Relaxed structures: Ag2Ga

Films of Ag2Ga with (10-10) faces were cut to different thicknesses. Each has the bulk's composition, and bare surfaces. The in-plane lattice was held at the bulk's, and all atoms relaxed.

Ag2Ga (P-62m), relaxed in PBE (GPAW):
{"group": "P-62m", "cell": {"a": 7.805, "c": 2.948}, "sites": [["Ag", "3f", 0, 0.305, 0], ["Ag", "3g", 0, 0.6386, 0.5], ["Ga", "1b", 0, 0, 0.5], ["Ga", "2c", "1/3", "2/3", 0]]}

The (10-10) surface of Ag2Ga (P-62m), 6.8 Å film, relaxed in PBE (GPAW):
9
Lattice="7.8054 0 0 0 2.9482 0 0 0 17.8946" pbc="T T F"
Ga 7.779 0 6.526
Ag 5.324 1.474 6.563
Ag 2.695 0 6.832
Ag 6.373 0 8.947
Ag 1.075 1.474 8.947
Ga 3.886 1.474 8.947
Ag 2.695 0 11.062
Ag 5.324 1.474 11.332
Ga 7.779 0 11.368

The (10-10) surface of Ag2Ga (P-62m), 13.6 Å film, relaxed in PBE (GPAW):
18
Lattice="7.8054 0 0 0 2.9482 0 0 0 24.6701" pbc="T T F"
Ga 7.745 0 6.518
Ag 5.343 1.474 6.606
Ag 2.652 0 6.871
Ga 3.904 1.474 8.893
Ag 6.315 0 9.014
Ag 1.052 1.474 8.955
Ag 2.748 0 10.965
Ga 0.026 0 11.228
Ag 5.339 1.474 11.435
Ag 1.436 1.474 13.235
Ga 3.928 0 13.442
Ag 6.651 0 13.705
Ag 2.413 0 15.656
Ag 4.955 1.474 15.715
Ga 0.002 1.474 15.777
Ag 6.554 0 17.799
Ag 1.44 1.474 18.064
Ga 3.842 0 18.152

The (10-10) surface of Ag2Ga (P-62m), 20.3 Å film, relaxed in PBE (GPAW):
27
Lattice="7.8054 0 0 0 2.9482 0 0 0 31.4457" pbc="T T F"
Ga 7.742 0 6.51
Ag 5.334 1.474 6.604
Ag 2.644 0 6.857
Ag 1.051 1.474 8.946
Ga 3.885 1.474 8.899
Ag 6.31 0 9.002
Ag 2.732 0 10.992
Ga 0.022 0 11.22
Ag 5.327 1.474 11.432
Ag 1.432 1.474 13.272
Ga 3.915 0 13.451
Ag 6.639 0 13.683
Ag 2.397 0 15.723
Ga 0.025 1.474 15.723
Ag 4.984 1.474 15.723
Ag 6.639 0 17.763
Ga 3.915 0 17.995
Ag 1.432 1.474 18.174
Ag 5.327 1.474 20.014
Ga 0.022 0 20.226
Ag 2.732 0 20.454
Ag 6.31 0 22.443
Ag 1.051 1.474 22.5
Ga 3.885 1.474 22.547
Ag 2.644 0 24.589
Ag 5.334 1.474 24.841
Ga 7.742 0 24.936
